Sc5Pt4Li (P4/mmm)

This crystal was derived from Sc5Pt4Zn (P4/mmm) by replacing Zn by Li.

Method
The geometry is from r2SCAN (VASP, 520 eV cutoff) under symmetry constraints. Values from PBEsol (VASP) and the machine-learned potential MACE-MPA-0 follow a separate relaxation.

Computing times, on virtual CPUs of a shared Intel Xeon server
Method | k-points | One run
r2SCAN (VASP) | 10×10×2 | 3.8 min on 8 CPUs
PBEsol (VASP) | 10×10×2 | 5.1 min on 1 CPU
MACE-MPA-0 | n/a | under 1 s on 1 CPU
One run is the wall time to compute the 10-atom cell from scratch, at fixed geometry with those k-points, plus any analysis of its bands, orbitals and charges, which differs between methods.

The density of states is a broadened average over interpolated bands, and can be 20% or more from the value at the Fermi level itself.

Structure
The crystal is tetragonal (P4/mmm). Its primitive cell in POSCAR format:
Sc5Pt4Li
1.0
3.3726 0 0
0 3.3726 0
0 0 16.0902
Sc Li Pt
5 1 4
Direct
0 0 0
0 0 0.1943
0 0 0.8057
0 0 0.3869
0 0 0.6131
0.5 0.5 0.5
0.5 0.5 0.0972
0.5 0.5 0.9028
0.5 0.5 0.2946
0.5 0.5 0.7054

Properties
Formation energy (eV/atom): r2SCAN gives −1.053, PBEsol gives −0.952, MACE-MPA-0 gives −0.978
Volume per atom (Å³): r2SCAN gives 18.30, PBEsol gives 17.78, MACE-MPA-0 gives 18.26
Bulk modulus (GPa): MACE-MPA-0 gives 86
Density of states at E_F (states/eV per atom): r2SCAN gives 0.61, PBEsol gives 0.70

It has no band gap in r2SCAN, and the states at the Fermi level are mainly Sc d and Pt d.

Stability
At 0 K, MACE-MPA-0 finds no imaginary vibration in a supercell of 40 atoms.